Relaxed structures: Sb2SeTe2

In Sb2SeTe2, every Sb atom was replaced by Sc or Bi. Each began in the structure of Sb2SeTe2, and the atoms and the lattice relaxed within its symmetry.

Bi2SeTe2 (R3m), relaxed in PBE+D3(BJ) (VASP):
{"group": "R3m", "cell": {"a": 4.309, "c": 29.518}, "sites": [["Bi", "3a", 0, 0, 0.402], ["Bi", "3a", 0, 0, 0.5952], ["Se", "3a", 0, 0, 0.2109], ["Te", "3a", 0, 0, 0.7949], ["Te", "3a", 0, 0, 0.997]]}
